Relaxed structures: PdP3

In PdP3, one P atom in 24 was replaced by As or Se. All runs used one cell of 32 atoms, in which the atoms and the lattice relaxed.

PdP3 (Im-3), relaxed in r2SCAN:
{"group": "Im-3", "cell": {"a": 8.18}, "sites": [["P", "24g", 0, 0.1345, 0.3639], ["Pd", "8c", 0.25, 0.25, 0.25]]}

PdP3 (Im-3), relaxed in PBEsol:
{"group": "Im-3", "cell": {"a": 8.109}, "sites": [["P", "24g", 0, 0.1366, 0.3629], ["Pd", "8c", 0.25, 0.25, 0.25]]}

As substituting for P in PdP3 (Im-3), 1 in 24, relaxed in r2SCAN:
32
Lattice="0.0118 8.2055 0 8.1922 0.0118 0 0 0 -8.2117" pbc="T T T"
P 0.005 2.999 -7.112
P 2.998 4.099 -7.098
P 5.202 4.108 -7.094
P 0.008 5.223 -7.111
Pd 2.042 2.05 -6.154
Pd 2.058 6.155 -6.158
Pd 6.17 2.081 -6.102
Pd 6.152 6.163 -6.15
P 7.095 0.013 -5.218
P 4.1 1.125 -5.209
P 4.106 7.097 -5.207
P 1.113 8.206 -5.217
P 1.136 3.01 -4.106
P 7.103 3.04 -4.106
P 1.136 5.214 -4.106
P 7.099 5.231 -4.106
P 7.095 0.013 -2.994
P 4.1 1.125 -3.003
P 4.106 7.097 -3.004
P 1.113 8.206 -2.995
Pd 2.042 2.05 -2.058
Pd 6.17 2.081 -2.109
Pd 2.058 6.155 -2.053
Pd 6.152 6.163 -2.062
P 0.005 2.999 -1.1
P 2.998 4.099 -1.113
P 5.202 4.108 -1.118
P 0.008 5.223 -1.1
P 2.89 1.092 0
As 5.244 1.136 0
P 5.209 7.006 0
P 2.967 7.087 0

As substituting for P in PdP3 (Im-3), 1 in 24, relaxed in PBEsol:
32
Lattice="0.0105 8.1295 0 8.1179 0.0105 0 0 0 -8.1486" pbc="T T T"
P 0.003 2.962 -7.041
P 2.953 4.061 -7.036
P 5.174 4.07 -7.031
P 0.008 5.183 -7.041
Pd 2.023 2.031 -6.106
Pd 6.114 2.063 -6.054
Pd 2.039 6.098 -6.11
Pd 6.096 6.104 -6.101
P 7.013 0.011 -5.185
P 4.064 1.125 -5.185
P 4.068 7.023 -5.184
P 1.12 8.129 -5.184
P 1.135 2.966 -4.074
P 7.032 2.999 -4.074
P 1.135 5.183 -4.074
P 7.028 5.203 -4.074
P 7.013 0.011 -2.963
P 4.064 1.125 -2.964
P 4.068 7.023 -2.965
P 1.12 8.129 -2.964
Pd 6.114 2.063 -2.094
Pd 2.023 2.031 -2.043
Pd 2.039 6.098 -2.038
Pd 6.096 6.104 -2.048
P 0.003 2.962 -1.107
P 2.953 4.061 -1.112
P 5.174 4.07 -1.117
P 0.008 5.183 -1.107
P 2.851 1.096 0
As 5.197 1.135 0
P 5.163 6.915 0
P 2.929 7.003 0

Se substituting for P in PdP3 (Im-3), 1 in 24, relaxed in r2SCAN:
32
Lattice="0.0356 8.2024 0 8.2018 0.0356 0 0 0 -8.2546" pbc="T T T"
P 0.015 2.999 -7.153
P 8.222 5.258 -7.151
P 3.019 4.107 -7.138
P 5.223 4.135 -7.135
Pd 2.057 2.047 -6.19
Pd 2.078 6.154 -6.187
Pd 6.18 6.187 -6.182
Pd 6.21 2.122 -6.111
P 1.109 0.005 -5.239
P 7.109 0.046 -5.238
P 4.113 1.137 -5.221
P 4.134 7.108 -5.227
P 1.158 3.019 -4.127
P 7.142 3.078 -4.127
P 1.162 5.223 -4.127
P 7.137 5.265 -4.127
P 1.109 0.005 -3.015
P 7.109 0.046 -3.016
P 4.113 1.137 -3.034
P 4.134 7.108 -3.027
Pd 2.057 2.047 -2.065
Pd 6.21 2.122 -2.143
Pd 2.078 6.154 -2.067
Pd 6.18 6.187 -2.073
P 0.015 2.999 -1.101
P 3.019 4.107 -1.117
P 5.223 4.135 -1.12
P 8.222 5.258 -1.104
P 2.843 1.069 0
Se 5.181 1.098 0
P 5.207 6.979 0
P 2.957 7.058 0

Se substituting for P in PdP3 (Im-3), 1 in 24, relaxed in PBEsol:
32
Lattice="0.0295 8.1257 0 8.1227 0.0295 0 0 0 -8.1873" pbc="T T T"
P 0.013 2.962 -7.079
P 2.968 4.069 -7.073
P 5.187 4.097 -7.069
P 0.019 5.182 -7.077
Pd 2.036 2.03 -6.138
Pd 6.141 2.094 -6.067
Pd 2.054 6.097 -6.135
Pd 6.118 6.124 -6.127
P 1.117 0.005 -5.204
P 7.022 0.036 -5.202
P 4.074 1.136 -5.195
P 4.088 7.032 -5.202
P 1.152 2.974 -4.094
P 7.062 3.028 -4.094
P 1.153 5.189 -4.094
P 7.055 5.227 -4.094
P 1.117 0.005 -2.983
P 7.022 0.036 -2.985
P 4.074 1.136 -2.992
P 4.088 7.032 -2.986
Pd 6.141 2.094 -2.12
Pd 2.054 6.097 -2.052
Pd 6.118 6.124 -2.06
Pd 2.036 2.03 -2.049
P 0.013 2.962 -1.108
P 2.968 4.069 -1.114
P 5.187 4.097 -1.118
P 0.019 5.182 -1.111
P 2.81 1.074 0
Se 5.143 1.105 0
P 5.157 6.875 0
P 2.92 6.974 0
